Crystal record: Gd2ThFe9 (R3m)

This crystal was derived from ThFe3 (R-3m) by replacing 66.7% of the Th by Gd in an ordered pattern.

Structure relaxed by PBEsol in a DFT program. Relaxed separately: the machine-learned potential PET-OMat-S.

Computing times, on virtual CPUs of a shared Intel Xeon (Granite Rapids) server
Method | k-points | One run
PBEsol | 7×7×7 | 1.8 min on 12 CPUs
PET-OMat-S | n/a | under 1 s on 1 CPU
One run is the wall time to compute the 12-atom cell from scratch, at fixed geometry with those k-points, plus any analysis of its bands, orbitals and charges, which differs between methods.

PBEsol: Without U the 4f levels lie too near the Fermi level. The density of states is a broadened average over interpolated bands, and can be 20% or more from the value at the Fermi level itself. The spins were started parallel, and another order may lie lower.

The crystal is trigonal (R3m). Its primitive cell in POSCAR format:
Gd2ThFe9
1.0
2.5044 4.3377 0
-2.5044 4.3377 0
0 -2.8918 8.0297
Fe Gd Th
9 2 1
Direct
0.5806 0.0818 0.243
0.0818 0.5806 0.243
0.5806 0.5806 0.243
0.4192 0.9187 0.7571
0.9187 0.4192 0.7571
0.4192 0.4192 0.7571
0.3332 0.3332 0.9995
0.6676 0.6676 0.0027
0.499 0.499 0.497
0.1408 0.1408 0.4225
0.0009 0.0009 0.0028
0.8584 0.8584 0.5751

Property | Method and value
Formation energy (eV/atom) | PBEsol gives −0.024, PET-OMat-S gives −0.025
Spin moment per atom (μB) | PBEsol gives 2.49
Volume per atom (Å³) | PBEsol gives 14.54, PET-OMat-S gives 15.41
Bulk modulus (GPa) | PET-OMat-S gives 93
Density of states within 0.4 eV of E_F (states/eV per atom) | PBEsol gives 1.19

It has no band gap in PBEsol, and the states at the Fermi level are mainly Fe d.

At 0 K, PET-OMat-S finds no imaginary vibration in a supercell of 48 atoms. Its PBEsol energy of mixing from ThFe3 and GdFe3 in the R-3m structure is −6 meV/atom.